Relaxed structures: B2SbAs

A uniaxial stress strained B2SbAs along [100]. Positive strain is tensile. Indices refer to the conventional cell of the ordered crystal (Cm). On the hexagonal axes of the simpler crystal in which Sb and As aren't told apart, [100] is of the type <10-12>. The atoms and the rest of the lattice relaxed, so that the only stress is the imposed one.

B2SbAs (Cm), relaxed in HSE06 (VASP):
{"group": "Cm", "cell": {"a": 13.146, "b": 3.522, "c": 8.446, "beta": 105.97}, "sites": [["As", "2a", 0.0689, 0.5, 0.7684], ["As", "2a", 0.2372, 0, 0.0906], ["As", "2a", 0.3467, 0.5, 0.82], ["B", "2a", 0.0558, 0, 0.6265], ["B", "2a", 0.12, 0, 0.2153], ["B", "2a", 0.2224, 0.5, 0.943], ["B", "2a", 0.2803, 0.5, 0.5724], ["B", "2a", 0.3825, 0, 0.2668], ["B", "2a", 0.4404, 0, 0.8762], ["Sb", "2a", 0.0151, 0.5, 0.1463], ["Sb", "2a", 0.1807, 0, 0.4923], ["Sb", "2a", 0.4001, 0.5, 0.4322]]}

B2SbAs (Cm), relaxed in r2SCAN-L (VASP):
{"group": "Cm", "cell": {"a": 13.223, "b": 3.541, "c": 8.492, "beta": 106.03}, "sites": [["As", "2a", 0.0688, 0.5, 0.7685], ["As", "2a", 0.2372, 0, 0.0906], ["As", "2a", 0.3466, 0.5, 0.8199], ["B", "2a", 0.0558, 0, 0.6261], ["B", "2a", 0.12, 0, 0.2153], ["B", "2a", 0.2224, 0.5, 0.9429], ["B", "2a", 0.2802, 0.5, 0.5723], ["B", "2a", 0.3827, 0, 0.2669], ["B", "2a", 0.4405, 0, 0.8764], ["Sb", "2a", 0.0151, 0.5, 0.1463], ["Sb", "2a", 0.1807, 0, 0.4925], ["Sb", "2a", 0.4, 0.5, 0.4322]]}

B2SbAs (Cm), relaxed in WC (SIESTA):
{"group": "Cm", "cell": {"a": 13.242, "b": 3.548, "c": 8.504, "beta": 106.04}, "sites": [["As", "2a", 0.0688, 0.5, 0.7683], ["As", "2a", 0.2372, 0, 0.0905], ["As", "2a", 0.3466, 0.5, 0.8205], ["B", "2a", 0.0557, 0, 0.6258], ["B", "2a", 0.1199, 0, 0.2155], ["B", "2a", 0.2223, 0.5, 0.9428], ["B", "2a", 0.2802, 0.5, 0.572], ["B", "2a", 0.3829, 0, 0.2671], ["B", "2a", 0.4405, 0, 0.8766], ["Sb", "2a", 0.0151, 0.5, 0.1466], ["Sb", "2a", 0.1805, 0, 0.4921], ["Sb", "2a", 0.4001, 0.5, 0.4321]]}

B2SbAs (Cm), +1% uniaxial strain along [100], relaxed in HSE06 (VASP):
{"group": "Cm", "cell": {"a": 13.278, "b": 3.519, "c": 8.43, "beta": 106.02}, "sites": [["As", "2a", 0.0689, 0.5, 0.7686], ["As", "2a", 0.2372, 0, 0.0909], ["As", "2a", 0.3467, 0.5, 0.8203], ["B", "2a", 0.0557, 0, 0.6258], ["B", "2a", 0.12, 0, 0.2151], ["B", "2a", 0.2223, 0.5, 0.9429], ["B", "2a", 0.2803, 0.5, 0.5721], ["B", "2a", 0.3824, 0, 0.2664], ["B", "2a", 0.4404, 0, 0.876], ["Sb", "2a", 0.0151, 0.5, 0.1466], ["Sb", "2a", 0.1808, 0, 0.4926], ["Sb", "2a", 0.4002, 0.5, 0.4327]]}

B2SbAs (Cm), +1% uniaxial strain along [100], relaxed in PBEsol (VASP):
{"group": "Cm", "cell": {"a": 13.292, "b": 3.522, "c": 8.438, "beta": 106.04}, "sites": [["As", "2a", 0.0689, 0.5, 0.7688], ["As", "2a", 0.2373, 0, 0.0905], ["As", "2a", 0.3468, 0.5, 0.8206], ["B", "2a", 0.0557, 0, 0.6262], ["B", "2a", 0.1203, 0, 0.2149], ["B", "2a", 0.2223, 0.5, 0.9427], ["B", "2a", 0.2803, 0.5, 0.5725], ["B", "2a", 0.3824, 0, 0.266], ["B", "2a", 0.4403, 0, 0.8757], ["Sb", "2a", 0.0152, 0.5, 0.1467], ["Sb", "2a", 0.1805, 0, 0.4925], ["Sb", "2a", 0.4001, 0.5, 0.4327]]}

B2SbAs (Cm), +1% uniaxial strain along [100], relaxed in r2SCAN (VASP):
{"group": "Cm", "cell": {"a": 13.343, "b": 3.535, "c": 8.47, "beta": 106.08}, "sites": [["As", "2a", 0.0688, 0.5, 0.7686], ["As", "2a", 0.2372, 0, 0.0909], ["As", "2a", 0.3467, 0.5, 0.8201], ["B", "2a", 0.0558, 0, 0.6259], ["B", "2a", 0.1201, 0, 0.215], ["B", "2a", 0.2223, 0.5, 0.9429], ["B", "2a", 0.2804, 0.5, 0.5723], ["B", "2a", 0.3824, 0, 0.2662], ["B", "2a", 0.4404, 0, 0.876], ["Sb", "2a", 0.0151, 0.5, 0.1466], ["Sb", "2a", 0.1808, 0, 0.4928], ["Sb", "2a", 0.4001, 0.5, 0.4326]]}

B2SbAs (Cm), +1% uniaxial strain along [100], relaxed in r2SCAN-L (VASP):
{"group": "Cm", "cell": {"a": 13.355, "b": 3.538, "c": 8.476, "beta": 106.08}, "sites": [["As", "2a", 0.0688, 0.5, 0.7686], ["As", "2a", 0.2372, 0, 0.0909], ["As", "2a", 0.3467, 0.5, 0.8201], ["B", "2a", 0.0557, 0, 0.6255], ["B", "2a", 0.1199, 0, 0.2151], ["B", "2a", 0.2223, 0.5, 0.9429], ["B", "2a", 0.2803, 0.5, 0.572], ["B", "2a", 0.3826, 0, 0.2665], ["B", "2a", 0.4405, 0, 0.8763], ["Sb", "2a", 0.0151, 0.5, 0.1467], ["Sb", "2a", 0.1807, 0, 0.4927], ["Sb", "2a", 0.4001, 0.5, 0.4326]]}

B2SbAs (Cm), +1% uniaxial strain along [100], relaxed in WC (SIESTA):
{"group": "Cm", "cell": {"a": 13.374, "b": 3.544, "c": 8.487, "beta": 106.08}, "sites": [["As", "2a", 0.0688, 0.5, 0.7685], ["As", "2a", 0.2371, 0, 0.0908], ["As", "2a", 0.3467, 0.5, 0.8207], ["B", "2a", 0.0557, 0, 0.6252], ["B", "2a", 0.1198, 0, 0.2153], ["B", "2a", 0.2222, 0.5, 0.9427], ["B", "2a", 0.2802, 0.5, 0.5716], ["B", "2a", 0.3828, 0, 0.2667], ["B", "2a", 0.4406, 0, 0.8764], ["Sb", "2a", 0.0151, 0.5, 0.147], ["Sb", "2a", 0.1806, 0, 0.4925], ["Sb", "2a", 0.4002, 0.5, 0.4326]]}

B2SbAs (Cm), +2% uniaxial strain along [100], relaxed in HSE06 (VASP):
{"group": "Cm", "cell": {"a": 13.409, "b": 3.516, "c": 8.415, "beta": 106.08}, "sites": [["As", "2a", 0.0689, 0.5, 0.7687], ["As", "2a", 0.2372, 0, 0.0912], ["As", "2a", 0.3468, 0.5, 0.8205], ["B", "2a", 0.0557, 0, 0.6252], ["B", "2a", 0.1199, 0, 0.2149], ["B", "2a", 0.2222, 0.5, 0.9429], ["B", "2a", 0.2804, 0.5, 0.5718], ["B", "2a", 0.3824, 0, 0.266], ["B", "2a", 0.4404, 0, 0.8759], ["Sb", "2a", 0.0151, 0.5, 0.147], ["Sb", "2a", 0.1808, 0, 0.4929], ["Sb", "2a", 0.4002, 0.5, 0.433]]}

B2SbAs (Cm), +2% uniaxial strain along [100], relaxed in PBEsol (VASP):
{"group": "Cm", "cell": {"a": 13.423, "b": 3.52, "c": 8.42, "beta": 106.09}, "sites": [["As", "2a", 0.0689, 0.5, 0.7689], ["As", "2a", 0.2372, 0, 0.0908], ["As", "2a", 0.3469, 0.5, 0.8209], ["B", "2a", 0.0556, 0, 0.6256], ["B", "2a", 0.1203, 0, 0.2147], ["B", "2a", 0.2222, 0.5, 0.9426], ["B", "2a", 0.2804, 0.5, 0.5722], ["B", "2a", 0.3823, 0, 0.2656], ["B", "2a", 0.4403, 0, 0.8756], ["Sb", "2a", 0.0152, 0.5, 0.1471], ["Sb", "2a", 0.1806, 0, 0.4929], ["Sb", "2a", 0.4001, 0.5, 0.4331]]}

B2SbAs (Cm), +2% uniaxial strain along [100], relaxed in r2SCAN (VASP):
{"group": "Cm", "cell": {"a": 13.475, "b": 3.532, "c": 8.455, "beta": 106.14}, "sites": [["As", "2a", 0.0688, 0.5, 0.7687], ["As", "2a", 0.2372, 0, 0.0912], ["As", "2a", 0.3468, 0.5, 0.8203], ["B", "2a", 0.0557, 0, 0.6253], ["B", "2a", 0.12, 0, 0.2148], ["B", "2a", 0.2222, 0.5, 0.9429], ["B", "2a", 0.2805, 0.5, 0.572], ["B", "2a", 0.3823, 0, 0.2659], ["B", "2a", 0.4404, 0, 0.8759], ["Sb", "2a", 0.0151, 0.5, 0.147], ["Sb", "2a", 0.1809, 0, 0.4931], ["Sb", "2a", 0.4001, 0.5, 0.433]]}

B2SbAs (Cm), +2% uniaxial strain along [100], relaxed in r2SCAN-L (VASP):
{"group": "Cm", "cell": {"a": 13.487, "b": 3.536, "c": 8.46, "beta": 106.13}, "sites": [["As", "2a", 0.0688, 0.5, 0.7687], ["As", "2a", 0.2372, 0, 0.0912], ["As", "2a", 0.3468, 0.5, 0.8203], ["B", "2a", 0.0557, 0, 0.6249], ["B", "2a", 0.1198, 0, 0.2149], ["B", "2a", 0.2222, 0.5, 0.9429], ["B", "2a", 0.2804, 0.5, 0.5717], ["B", "2a", 0.3825, 0, 0.2662], ["B", "2a", 0.4405, 0, 0.8762], ["Sb", "2a", 0.0151, 0.5, 0.1471], ["Sb", "2a", 0.1808, 0, 0.493], ["Sb", "2a", 0.4001, 0.5, 0.433]]}

B2SbAs (Cm), +2% uniaxial strain along [100], relaxed in WC (SIESTA):
{"group": "Cm", "cell": {"a": 13.507, "b": 3.542, "c": 8.471, "beta": 106.14}, "sites": [["As", "2a", 0.0689, 0.5, 0.7686], ["As", "2a", 0.2372, 0, 0.0911], ["As", "2a", 0.3468, 0.5, 0.8209], ["B", "2a", 0.0557, 0, 0.6246], ["B", "2a", 0.1197, 0, 0.215], ["B", "2a", 0.2222, 0.5, 0.9426], ["B", "2a", 0.2803, 0.5, 0.5713], ["B", "2a", 0.3828, 0, 0.2664], ["B", "2a", 0.4406, 0, 0.8763], ["Sb", "2a", 0.0151, 0.5, 0.1474], ["Sb", "2a", 0.1807, 0, 0.4927], ["Sb", "2a", 0.4002, 0.5, 0.433]]}

B2SbAs (Cm), +3% uniaxial strain along [100], relaxed in HSE06 (VASP):
{"group": "Cm", "cell": {"a": 13.541, "b": 3.514, "c": 8.4, "beta": 106.15}, "sites": [["As", "2a", 0.0689, 0.5, 0.7687], ["As", "2a", 0.2372, 0, 0.0914], ["As", "2a", 0.3469, 0.5, 0.8207], ["B", "2a", 0.0557, 0, 0.6246], ["B", "2a", 0.1198, 0, 0.2147], ["B", "2a", 0.2221, 0.5, 0.9429], ["B", "2a", 0.2805, 0.5, 0.5715], ["B", "2a", 0.3823, 0, 0.2657], ["B", "2a", 0.4404, 0, 0.8758], ["Sb", "2a", 0.0151, 0.5, 0.1474], ["Sb", "2a", 0.1809, 0, 0.4932], ["Sb", "2a", 0.4002, 0.5, 0.4334]]}

B2SbAs (Cm), +3% uniaxial strain along [100], relaxed in PBEsol (VASP):
{"group": "Cm", "cell": {"a": 13.555, "b": 3.517, "c": 8.404, "beta": 106.15}, "sites": [["As", "2a", 0.0689, 0.5, 0.769], ["As", "2a", 0.2372, 0, 0.0911], ["As", "2a", 0.347, 0.5, 0.8211], ["B", "2a", 0.0556, 0, 0.625], ["B", "2a", 0.1202, 0, 0.2145], ["B", "2a", 0.2221, 0.5, 0.9426], ["B", "2a", 0.2805, 0.5, 0.5718], ["B", "2a", 0.3822, 0, 0.2652], ["B", "2a", 0.4403, 0, 0.8754], ["Sb", "2a", 0.0152, 0.5, 0.1475], ["Sb", "2a", 0.1807, 0, 0.4932], ["Sb", "2a", 0.4002, 0.5, 0.4335]]}

B2SbAs (Cm), +3% uniaxial strain along [100], relaxed in r2SCAN (VASP):
{"group": "Cm", "cell": {"a": 13.607, "b": 3.53, "c": 8.44, "beta": 106.21}, "sites": [["As", "2a", 0.0688, 0.5, 0.7687], ["As", "2a", 0.2372, 0, 0.0914], ["As", "2a", 0.3469, 0.5, 0.8204], ["B", "2a", 0.0557, 0, 0.6248], ["B", "2a", 0.12, 0, 0.2146], ["B", "2a", 0.2221, 0.5, 0.943], ["B", "2a", 0.2805, 0.5, 0.5717], ["B", "2a", 0.3822, 0, 0.2656], ["B", "2a", 0.4404, 0, 0.8758], ["Sb", "2a", 0.0151, 0.5, 0.1473], ["Sb", "2a", 0.181, 0, 0.4934], ["Sb", "2a", 0.4001, 0.5, 0.4334]]}

B2SbAs (Cm), +3% uniaxial strain along [100], relaxed in r2SCAN-L (VASP):
{"group": "Cm", "cell": {"a": 13.619, "b": 3.533, "c": 8.445, "beta": 106.2}, "sites": [["As", "2a", 0.0688, 0.5, 0.7687], ["As", "2a", 0.2372, 0, 0.0914], ["As", "2a", 0.3469, 0.5, 0.8205], ["B", "2a", 0.0557, 0, 0.6243], ["B", "2a", 0.1198, 0, 0.2147], ["B", "2a", 0.2221, 0.5, 0.9429], ["B", "2a", 0.2804, 0.5, 0.5713], ["B", "2a", 0.3824, 0, 0.2659], ["B", "2a", 0.4405, 0, 0.8761], ["Sb", "2a", 0.0151, 0.5, 0.1474], ["Sb", "2a", 0.1809, 0, 0.4933], ["Sb", "2a", 0.4002, 0.5, 0.4334]]}

B2SbAs (Cm), +3% uniaxial strain along [100], relaxed in WC (SIESTA):
{"group": "Cm", "cell": {"a": 13.639, "b": 3.539, "c": 8.455, "beta": 106.2}, "sites": [["As", "2a", 0.0689, 0.5, 0.7687], ["As", "2a", 0.2371, 0, 0.0914], ["As", "2a", 0.3469, 0.5, 0.8211], ["B", "2a", 0.0557, 0, 0.624], ["B", "2a", 0.1196, 0, 0.2148], ["B", "2a", 0.2221, 0.5, 0.9426], ["B", "2a", 0.2804, 0.5, 0.571], ["B", "2a", 0.3827, 0, 0.266], ["B", "2a", 0.4406, 0, 0.8761], ["Sb", "2a", 0.0151, 0.5, 0.1478], ["Sb", "2a", 0.1808, 0, 0.4931], ["Sb", "2a", 0.4003, 0.5, 0.4334]]}

B2SbAs (Cm), +3% uniaxial strain along [100], other dimensions held, relaxed in HSE06 (VASP):
{"group": "Cm", "cell": {"a": 13.54, "b": 3.522, "c": 8.466, "beta": 106.43}, "sites": [["As", "2a", 0.0689, 0.5, 0.7687], ["As", "2a", 0.2371, 0, 0.0915], ["As", "2a", 0.3468, 0.5, 0.8203], ["B", "2a", 0.0558, 0, 0.6249], ["B", "2a", 0.1199, 0, 0.2149], ["B", "2a", 0.2221, 0.5, 0.943], ["B", "2a", 0.2805, 0.5, 0.5715], ["B", "2a", 0.3825, 0, 0.266], ["B", "2a", 0.4405, 0, 0.876], ["Sb", "2a", 0.015, 0.5, 0.1471], ["Sb", "2a", 0.1808, 0, 0.493], ["Sb", "2a", 0.4001, 0.5, 0.4333]]}

B2SbAs (Cm), +3% uniaxial strain along [100], other dimensions held, relaxed in PBEsol (VASP):
{"group": "Cm", "cell": {"a": 13.555, "b": 3.526, "c": 8.475, "beta": 106.46}, "sites": [["As", "2a", 0.0689, 0.5, 0.7689], ["As", "2a", 0.2372, 0, 0.0911], ["As", "2a", 0.3468, 0.5, 0.8206], ["B", "2a", 0.0558, 0, 0.6252], ["B", "2a", 0.1203, 0, 0.2147], ["B", "2a", 0.2221, 0.5, 0.9428], ["B", "2a", 0.2806, 0.5, 0.5718], ["B", "2a", 0.3824, 0, 0.2657], ["B", "2a", 0.4404, 0, 0.8757], ["Sb", "2a", 0.015, 0.5, 0.1472], ["Sb", "2a", 0.1805, 0, 0.493], ["Sb", "2a", 0.4, 0.5, 0.4334]]}

B2SbAs (Cm), +3% uniaxial strain along [100], other dimensions held, relaxed in r2SCAN (VASP):
{"group": "Cm", "cell": {"a": 13.607, "b": 3.538, "c": 8.505, "beta": 106.49}, "sites": [["As", "2a", 0.0688, 0.5, 0.7687], ["As", "2a", 0.2371, 0, 0.0915], ["As", "2a", 0.3468, 0.5, 0.82], ["B", "2a", 0.0559, 0, 0.625], ["B", "2a", 0.12, 0, 0.2147], ["B", "2a", 0.2221, 0.5, 0.9431], ["B", "2a", 0.2806, 0.5, 0.5717], ["B", "2a", 0.3824, 0, 0.2659], ["B", "2a", 0.4405, 0, 0.876], ["Sb", "2a", 0.015, 0.5, 0.1471], ["Sb", "2a", 0.1808, 0, 0.4932], ["Sb", "2a", 0.4, 0.5, 0.4332]]}

B2SbAs (Cm), +3% uniaxial strain along [100], other dimensions held, relaxed in r2SCAN-L (VASP):
{"group": "Cm", "cell": {"a": 13.619, "b": 3.541, "c": 8.512, "beta": 106.48}, "sites": [["As", "2a", 0.0689, 0.5, 0.7687], ["As", "2a", 0.2371, 0, 0.0915], ["As", "2a", 0.3468, 0.5, 0.8201], ["B", "2a", 0.0558, 0, 0.6245], ["B", "2a", 0.1198, 0, 0.2149], ["B", "2a", 0.2221, 0.5, 0.9431], ["B", "2a", 0.2805, 0.5, 0.5713], ["B", "2a", 0.3826, 0, 0.2662], ["B", "2a", 0.4406, 0, 0.8763], ["Sb", "2a", 0.015, 0.5, 0.1471], ["Sb", "2a", 0.1808, 0, 0.4931], ["Sb", "2a", 0.4, 0.5, 0.4332]]}

B2SbAs (Cm), +3% uniaxial strain along [100], other dimensions held, relaxed in WC (SIESTA):
{"group": "Cm", "cell": {"a": 13.639, "b": 3.548, "c": 8.524, "beta": 106.49}, "sites": [["As", "2a", 0.0689, 0.5, 0.7687], ["As", "2a", 0.2371, 0, 0.0915], ["As", "2a", 0.3468, 0.5, 0.8206], ["B", "2a", 0.0558, 0, 0.6243], ["B", "2a", 0.1196, 0, 0.215], ["B", "2a", 0.2221, 0.5, 0.9427], ["B", "2a", 0.2805, 0.5, 0.5709], ["B", "2a", 0.3829, 0, 0.2664], ["B", "2a", 0.4407, 0, 0.8764], ["Sb", "2a", 0.0149, 0.5, 0.1475], ["Sb", "2a", 0.1806, 0, 0.4928], ["Sb", "2a", 0.4001, 0.5, 0.4333]]}
